Relaxed structures: LiBO2

In LiBO2, one O atom in 16 (4-fold site) was replaced by N or Cl. All runs used one cell of 32 atoms, in which the atoms and the lattice relaxed.

LiBO2 (P21/c), relaxed in r2SCAN (VASP):
{"group": "P2_1/c", "cell": {"a": 5.834, "b": 4.357, "c": 6.37, "beta": 115.32}, "sites": [["B", "4e", 0.1249, 0.1754, 0.7723], ["Li", "4e", 0.4337, 0.7122, 0.844], ["O", "4e", 0.0847, 0.6444, 0.2582], ["O", "4e", 0.3555, 0.2239, 0.3165]]}

N substituting for O (4-fold site) in LiBO2 (P21/c), 1 in 16, spin-polarized, relaxed in r2SCAN (VASP):
32
Lattice="3.1949 -0.0187 5.8197 -5.8567 4.3823 0.0592 -5.8204 -4.3343 0.0665" pbc="T T T"
Li -2.943 1.286 0.934
Li -8.802 1.29 1.023
O -2.557 -1.187 1.06
O -8.401 -1.167 1.197
B -1.335 -0.749 1.327
B -7.164 -0.734 1.399
O -1.139 0.642 1.424
O -6.974 0.662 1.46
O -6.02 -1.517 1.577
B -5.843 1.455 1.624
O -6.051 2.847 1.552
B -5.821 -2.907 1.68
O -4.611 1.031 1.877
O -4.599 -3.354 1.952
Li -4.208 -0.874 2.036
Li -4.245 3.439 2.054
Li -4.346 1.05 3.838
Li -4.259 -3.496 3.895
O -3.91 3.308 4.022
N -3.847 -0.927 4.063
O -2.438 -2.827 4.34
B -2.574 -1.424 4.298
O -2.443 1.508 4.347
B -2.669 2.898 4.274
O -7.374 -0.629 4.533
O -1.433 -0.639 4.47
B -1.276 0.76 4.539
B -7.173 0.761 4.606
O -0.064 1.237 4.793
O -5.952 1.196 4.888
Li 0.311 -1.305 4.975
Li -5.553 -1.167 5.071

N substituting for O (4-fold site) in LiBO2 (P21/c), 1 in 16, spin-polarized, relaxed in PBEsol (VASP):
32
Lattice="3.218 -0.0236 5.9071 -5.8524 4.3912 0.0309 -5.8164 -4.3437 0.0459" pbc="T T T"
Li -2.931 1.277 0.92
Li -8.785 1.287 0.995
O -2.549 -1.193 1.053
O -8.387 -1.178 1.161
B -1.323 -0.757 1.337
B -7.145 -0.744 1.375
O -1.129 0.638 1.431
O -6.959 0.656 1.436
O -6.001 -1.526 1.57
B -5.83 1.452 1.622
O -6.035 2.847 1.553
B -5.806 -2.92 1.68
O -4.594 1.03 1.893
O -4.583 -3.368 1.972
Li -4.19 -0.871 2.055
Li -4.222 3.438 2.067
Li -4.242 -3.497 3.918
Li -4.331 1.054 3.856
O -3.895 3.317 4.039
N -3.834 -0.932 4.081
B -2.562 -1.427 4.339
B -2.653 2.906 4.313
O -2.423 -2.833 4.381
O -2.431 1.513 4.388
O -1.421 -0.638 4.534
O -7.354 -0.631 4.571
B -7.153 0.763 4.641
B -1.264 0.762 4.596
O -5.929 1.198 4.938
O -0.047 1.237 4.862
Li 0.331 -1.304 5.048
Li -5.535 -1.172 5.116

Cl substituting for O (4-fold site) in LiBO2 (P21/c), 1 in 16, spin-polarized, relaxed in r2SCAN (VASP):
32
Lattice="3.4803 -0.1133 6.52 -5.6433 4.3764 -0.3488 -5.6532 -4.3954 -0.1885" pbc="T T T"
Li -8.365 1.164 0.44
O -8.03 -1.263 0.63
Li -2.683 1.243 0.714
O -2.325 -1.266 0.815
B -6.739 -0.889 0.775
O -6.543 0.542 0.909
B -1.186 -0.831 1.35
O -5.725 -1.672 1.423
B -5.524 1.357 1.362
O -5.762 2.747 1.403
O -1.018 0.554 1.508
B -5.539 -3.055 1.59
Li -4.004 -0.888 1.577
O -4.31 0.969 1.767
O -4.346 -3.519 1.96
Li -3.915 3.369 1.954
Li -3.945 1.237 3.717
Cl -3.587 -1.055 3.843
Li -3.863 -3.58 3.947
O -3.431 3.247 3.917
B -2.259 2.859 4.437
O -2.046 1.473 4.577
O -6.886 -0.708 4.691
B -6.671 0.688 4.799
B -0.961 0.696 5.005
O -5.44 1.132 5.024
O -2.171 -2.906 5.064
O -1.159 -0.689 5.118
B -2.291 -1.501 5.192
O 0.253 1.142 5.309
Li -5.251 -1.38 5.409
Li 0.662 -1.335 5.496

Cl substituting for O (4-fold site) in LiBO2 (P21/c), 1 in 16, spin-polarized, relaxed in PBEsol (VASP):
32
Lattice="3.4663 -0.1241 6.5156 -5.6626 4.3816 -0.3332 -5.6779 -4.4056 -0.156" pbc="T T T"
Li -8.376 1.149 0.475
O -8.044 -1.266 0.65
B -6.729 -0.905 0.737
Li -2.672 1.245 0.735
O -2.314 -1.288 0.843
O -6.532 0.532 0.889
B -1.159 -0.846 1.35
O -5.72 -1.689 1.413
B -5.515 1.341 1.361
O -5.742 2.739 1.4
O -0.994 0.543 1.498
B -5.538 -3.069 1.603
Li -3.995 -0.915 1.594
O -4.304 0.949 1.794
O -4.341 -3.526 1.996
Li -3.901 3.376 1.962
Li -4.02 1.243 3.745
Cl -3.653 -1.052 3.914
O -3.495 3.247 3.945
Li -3.926 -3.597 3.991
B -2.315 2.862 4.462
O -2.099 1.474 4.597
O -6.964 -0.709 4.74
B -6.754 0.691 4.847
B -1.018 0.691 5.031
O -2.242 -2.91 5.107
O -5.516 1.14 5.052
B -2.366 -1.502 5.235
O -1.228 -0.693 5.168
O 0.212 1.125 5.317
Li -5.335 -1.409 5.448
Li 0.606 -1.339 5.523
